Relaxed structures: HfGeSe4

A uniaxial stress strained HfGeSe4 along [100]. Positive strain is tensile. The atoms and the rest of the lattice relaxed, so that the only stress is the imposed one.

HfGeSe4 (I41/a), relaxed in HSE06:
{"group": "I4_1/a", "origin": 2, "cell": {"a": 6.245, "c": 13.883}, "sites": [["Ge", "4a", 0, 0.25, 0.125], ["Hf", "4b", 0, 0.25, 0.625], ["Se", "16f", 0.1871, 0.0254, 0.7859]]}

HfGeSe4 (I41/a), relaxed in HSE12s:
{"group": "I4_1/a", "origin": 2, "cell": {"a": 6.235, "c": 13.875}, "sites": [["Ge", "4a", 0, 0.25, 0.125], ["Hf", "4b", 0, 0.25, 0.625], ["Se", "16f", 0.1861, 0.0251, 0.7862]]}

HfGeSe4 (I41/a), -1.2% uniaxial strain along [100], relaxed in r2SCAN:
{"group": "C2/c", "cell": {"a": 8.82, "b": 13.998, "c": 6.191, "beta": 134.48}, "sites": [["Ge", "4e", 0, 0.3757, 0.25], ["Hf", "4e", 0, 0.1256, 0.75], ["Se", "8f", 0.1869, 0.2865, 0.1597], ["Se", "8f", 0.223, 0.0365, 0.2856]]}

HfGeSe4 (I41/a), -1.2% uniaxial strain along [100], relaxed in PBEsol:
{"group": "C2/c", "cell": {"a": 8.775, "b": 13.786, "c": 6.16, "beta": 134.41}, "sites": [["Ge", "4e", 0, 0.3761, 0.25], ["Hf", "4e", 0, 0.1257, 0.75], ["Se", "8f", 0.19, 0.2832, 0.162], ["Se", "8f", 0.2216, 0.0329, 0.2807]]}

HfGeSe4 (I41/a), +1.2% uniaxial strain along [100], relaxed in r2SCAN:
{"group": "C2/c", "cell": {"a": 8.889, "b": 13.91, "c": 6.241, "beta": 134.49}, "sites": [["Ge", "4e", 0, 0.1244, 0.25], ["Hf", "4e", 0, 0.3744, 0.75], ["Se", "8f", 0.1865, 0.2135, 0.1585], ["Se", "8f", 0.2223, 0.4636, 0.2852]]}

HfGeSe4 (I41/a), +1.2% uniaxial strain along [100], relaxed in PBEsol:
{"group": "C2/c", "cell": {"a": 8.834, "b": 13.714, "c": 6.203, "beta": 134.42}, "sites": [["Ge", "4e", 0, 0.1239, 0.25], ["Hf", "4e", 0, 0.3743, 0.75], ["Se", "8f", 0.1898, 0.2168, 0.1609], ["Se", "8f", 0.2208, 0.4671, 0.2802]]}

HfGeSe4 (I41/a), +2.4% uniaxial strain along [100], relaxed in r2SCAN:
{"group": "C2/c", "cell": {"a": 8.916, "b": 13.869, "c": 6.216, "beta": 133.97}, "sites": [["Ge", "4e", 0, 0.1237, 0.25], ["Hf", "4e", 0, 0.3739, 0.75], ["Se", "8f", 0.186, 0.2134, 0.1573], ["Se", "8f", 0.2217, 0.4637, 0.2847]]}

HfGeSe4 (I41/a), +2.4% uniaxial strain along [100], relaxed in PBEsol:
{"group": "C2/c", "cell": {"a": 8.848, "b": 13.679, "c": 6.172, "beta": 133.82}, "sites": [["Ge", "4e", 0, 0.1226, 0.25], ["Hf", "4e", 0, 0.3737, 0.75], ["Se", "8f", 0.189, 0.2165, 0.1597], ["Se", "8f", 0.2198, 0.4672, 0.2791]]}

HfGeSe4 (I41/a), +2.4% uniaxial strain along [100], relaxed in HSE06:
{"group": "C2/c", "cell": {"a": 8.891, "b": 13.798, "c": 6.202, "beta": 134.01}, "sites": [["Ge", "4e", 0, 0.1237, 0.25], ["Hf", "4e", 0, 0.3742, 0.75], ["Se", "8f", 0.1858, 0.214, 0.1591], ["Se", "8f", 0.2243, 0.4641, 0.2868]]}

HfGeSe4 (I41/a), +2.4% uniaxial strain along [100], relaxed in HSE12s:
{"group": "C2/c", "cell": {"a": 8.877, "b": 13.788, "c": 6.194, "beta": 134.01}, "sites": [["Ge", "4e", 0, 0.1237, 0.25], ["Hf", "4e", 0, 0.3742, 0.75], ["Se", "8f", 0.1847, 0.2137, 0.1584], ["Se", "8f", 0.2246, 0.4637, 0.2881]]}

HfGeSe4 (I41/a), +2.4% uniaxial strain along [100], other dimensions held, relaxed in r2SCAN:
{"group": "C2/c", "cell": {"a": 8.969, "b": 13.953, "c": 6.267, "beta": 134.32}, "sites": [["Ge", "4e", 0, 0.3756, 0.25], ["Hf", "4e", 0, 0.1258, 0.75], ["Se", "8f", 0.1867, 0.2868, 0.7157], ["Se", "8f", 0.2214, 0.0367, 0.6583]]}

HfGeSe4 (I41/a), +2.4% uniaxial strain along [100], other dimensions held, relaxed in PBEsol:
{"group": "C2/c", "cell": {"a": 8.924, "b": 13.75, "c": 6.235, "beta": 134.32}, "sites": [["Ge", "4e", 0, 0.3758, 0.25], ["Hf", "4e", 0, 0.1259, 0.75], ["Se", "8f", 0.19, 0.2836, 0.7204], ["Se", "8f", 0.2195, 0.0332, 0.6592]]}

HfGeSe4 (I41/a), +2.4% uniaxial strain along [100], other dimensions held, relaxed in HSE06:
{"group": "C2/c", "cell": {"a": 8.938, "b": 13.884, "c": 6.245, "beta": 134.32}, "sites": [["Ge", "4e", 0, 0.3756, 0.25], ["Hf", "4e", 0, 0.1256, 0.75], ["Se", "8f", 0.1864, 0.2863, 0.7133], ["Se", "8f", 0.224, 0.0362, 0.661]]}
